Crystal record: TiNb2Co4Al5 (Pm)

This crystal was built from Ti3Co4Al5 (Pm; itself made from TiAl3 by substitution) by replacing 66.7% of the Ti by Nb in an ordered pattern.

How was it computed?
We optimised the atoms and lattice with plane-wave PBEsol, keeping the symmetry. For comparison we relaxed it with the machine-learned potential SevenNet-0 and r2SCAN.

Computing times, on virtual CPUs of a shared Intel Xeon (Granite Rapids) server
Method | k-points | One run
PBEsol | 7×9×4 | 58 s on 4 CPUs
r2SCAN | 7×9×4 | 3.9 min on 2 CPUs
SevenNet-0 | n/a | under 1 s on 1 CPU
One run is the wall time to compute the 12-atom cell from scratch, at fixed geometry with those k-points, plus any analysis of its bands, orbitals and charges, which differs between methods.

The density of states is a broadened average over interpolated bands, and can be 20% or more from the value at the Fermi level itself. The properties listed below are for a state with no moment on Co.

Where are the atoms?
Monoclinic, Pm (No. 6), with a = 5.366 Å, b = 3.730 Å, c = 8.529 Å, β = 108.0°
Al 1b (0.655, 1/2, 0.838), 1a (0.844, 0, 0.668), 1b (0.486, 1/2, 0.486), 1b (0.328, 1/2, 0.171), 1a (0.481, 0, 0.998)
Nb 1a (0.985, 0, 0.006), 1a (0.325, 0, 0.662)
Ti 1a (0.728, 0, 0.334)
Co 1b (0.156, 1/2, 0.834), 1b (0.997, 1/2, 0.492), 1a (0.182, 0, 0.328), 1b (0.834, 1/2, 0.181)

What is known of its stability?
At 0 K, SevenNet-0 finds no imaginary vibration in a supercell of 48 atoms. Its PBEsol energy of mixing from Ti3Co4Al5 and Nb3Co4Al5 in the Pm structure is −6 meV/atom.

What does the calculation predict?
Method | Formation energy (eV/atom) | Volume per atom (Å³) | Bulk modulus (GPa) | Density of states within 0.4 eV of E_F (states/eV per atom)
PBEsol | −0.300 | 13.53 | n/a | 0.78
SevenNet-0 | −0.388 | 13.96 | 152 | n/a
r2SCAN | −0.236 | 13.66 | n/a | 0.70

It has no band gap in PBEsol, and the states at the Fermi level are mainly Co d and Nb d.